Triclinic Cs2Sn2Bi2I3Br9 from first principles

This crystal was modelled from CsSnSbBr6 (P312) by replacing Sb by Bi, then rearranging the Sn and Bi atoms into a pattern of space group P-31c, then replacing 25% of the Br by I in an ordered pattern.

We optimised the atoms and lattice with plane-wave PBEsol in GPAW. We then ran the hybrid HSE06 (VASP) and r2SCAN (VASP) on the result.

Computing times, on virtual CPUs of a shared AMD EPYC server
Method | k-points | One run
PBEsol (GPAW) | 3×3×1 | 4.3 min on 8 CPUs
r2SCAN (VASP) | 3×3×1 | not given
HSE06 (VASP) | 2×2×1 | not given
One run is the wall time to compute the 18-atom cell from scratch, at fixed geometry with those k-points, plus any analysis of its bands, orbitals and charges, which differs between methods.

Spin-orbit coupling is left out of the properties listed below, though the crystal holds Bi and I. The formation energy's elemental references include the Br2 molecule and the I2 molecule.

Property | PBEsol | HSE06 | r2SCAN
Band gap (eV) | 2.28 | 3.08 | 2.66
Formation energy (eV/atom) | −1.096 | n/a | n/a
Volume per atom (Å³) | 44.45 | n/a | n/a
Harmonic-mean electron mass (m_e) | 0.663 | n/a | 0.756

In PBEsol the gap is indirect; the valence edge is mainly Br p, I p and Sn s. The machine-learned potential PET-OMAD-S+D3(BJ) has no result, as it relaxes the crystal to another structure.

The crystal is triclinic (P1). Its primitive cell in extended XYZ format, in Å:
18
Lattice="7.6174 -0.0445 0.001 -3.8473 6.591 -0.0087 0.0021 -0.02 15.9909" pbc="T T T"
Br 2.614 0.044 2.366
Br -0.706 6.499 10.244
Br 5.848 2.398 2.383
Br -1.169 2.574 10.254
Br 2.529 4.097 10.219
Br 4.779 4.233 5.585
Br 5.118 -0.045 13.549
Br 1.167 2.422 5.651
Br 1.612 2.492 13.598
I 2.079 4.058 1.991
I -2.088 4.178 13.928
I 4.519 0.103 6.006
Sn -0.316 4.409 4.025
Sn 4.033 2.187 11.933
Bi 0.247 4.401 11.948
Bi 3.504 2.215 4.022
Cs -0.004 0.493 0.035
Cs 0.254 0.049 8.132